Crystal record: In6AlGaTe7S (Cm)

This crystal was derived from In6Ga2Te7S (Amm2; itself made from InTe by substitution) by replacing 50% of the Ga by Al in an ordered pattern. Relaxed with PBE (VASP) in place of PBE (GPAW), this cell has a mean distance to the nearest neighbour of 2.81 Å in place of 2.85 Å, so its geometry is uncertain.

Method
PBE: plane-wave DFT (GPAW), gave the structure
HSE06: hybrid DFT (VASP), at the PBE geometry
MACE-MPA-0: machine-learned potential, relaxed for itself

Computing times, on virtual CPUs of a shared server
Method | k-points | One run
PBE (GPAW) | 4×3×3 | 4.2 min on 4 CPUs
HSE06 (VASP) | 2×2×2 | not given
MACE-MPA-0 | n/a | under 1 s on 1 CPU
One run is the wall time to compute the 16-atom cell from scratch, at fixed geometry with those k-points, plus any analysis of its bands, orbitals and charges, which differs between methods.

Spin-orbit coupling is left out of the properties listed below, though the crystal holds Te. The formation energy's elemental references include the S8 molecule.

Structure
The crystal is monoclinic (Cm). Its primitive cell in extended XYZ format, in Å:
16
Lattice="6.9272 0 0.0056 0.0049 6.0166 6.043 0.0049 -6.0166 6.043" pbc="T T T"
S 3.481 0 10.161
Al 1.728 0 6.046
Ga 5.208 0 6.044
In 5.16 -2.962 9.037
In 1.766 -2.991 9.045
In 1.792 0 12.021
In 1.766 2.991 9.045
In 5.16 2.962 9.037
In 5.164 0 12.026
Te 3.463 0 2.236
Te 3.454 2.035 6.047
Te 0.012 3.802 6.002
Te 0.023 0 3.995
Te 0.016 0 8.099
Te 0.012 -3.802 6.002
Te 3.454 -2.035 6.047

Properties
Property | PBE | HSE06 | MACE-MPA-0
Band gap (eV) | 0.02 | 0.39 | n/a
Formation energy (eV/atom) | −0.324 | n/a | −0.360
Volume per atom (Å³) | 31.48 | n/a | 32.97
Bulk modulus (GPa) | n/a | n/a | 19

The PBE gap is so narrow that the bands may be crossed or inverted. In VASP, PBE gives a volume per atom of 32.31 Å³. r2SCAN in the program VASP has no result, as its relaxation didn't settle in 14 steps.

Stability
At 0 K, MACE-MPA-0 finds no imaginary vibration in a supercell of 32 atoms.